Computed properties of Na2PbS2 (P-3m1)

This crystal was modelled from Na2BaS2 (P-3m1) by replacing Ba by Pb.

Structure relaxed by r2SCAN in the program VASP. Also run on that structure: the hybrid HSE06 (VASP). Relaxed separately: PBEsol (GPAW).

Computing times, on virtual CPUs of a shared Intel Xeon server
Method | k-points | One run
r2SCAN (VASP) | 6×6×4 | not given
PBEsol (GPAW) | 6×6×4 | 56 s on 2 CPUs
MS2 (GPAW) | 6×6×4 | 2.6 min on 2 CPUs
mTASK (VASP) | 6×6×4 | not given
HSE06 (VASP) | 4×4×2 | not given
DD-r2SCANH (VASP) | 4×4×2 | not given
One run is the wall time to compute the 5-atom cell from scratch, at fixed geometry with those k-points, plus any analysis of its bands, orbitals and charges, which differs between methods. One run of DD-r2SCANH (VASP) leaves out the run for its permittivity.

A machine-learned potential finds that this structure, once disturbed, distorts and gains at least 5 meV per atom. Spin-orbit coupling is left out of the properties listed below, though the crystal holds Pb. The formation energy's elemental references include the S8 molecule.

The crystal is trigonal (P-3m1). Its primitive cell in extended XYZ format, in Å:
5
Lattice="4.4429 0 0 -2.2215 3.8477 0 0 0 7.124" pbc="T T T"
Na 0 2.565 2.582
Na 2.221 1.283 4.542
S 0 2.565 5.449
S 2.221 1.283 1.675
Pb 0 0 0

Band gap (eV): r2SCAN gives 2.04, HSE06 gives 2.40, PBEsol gives 1.48
Formation energy (eV/atom): r2SCAN gives −1.021, PBEsol gives −0.841
Volume per atom (Å³): r2SCAN gives 24.36, PBEsol gives 23.92
Bulk modulus (GPa): PBEsol gives 41
Harmonic-mean electron mass (m_e): r2SCAN gives 0.341, PBEsol gives 0.314
Harmonic-mean hole mass (m_e): r2SCAN gives 1.00, PBEsol gives 0.91

In r2SCAN the gap is indirect; the valence edge is mainly S p and Pb s; the conduction edge is mainly Pb p and S s. mTASK in the program VASP disagrees on the band gap, giving 3.35 eV.

At 0 K, PBEsol finds no imaginary vibration at the zone centre.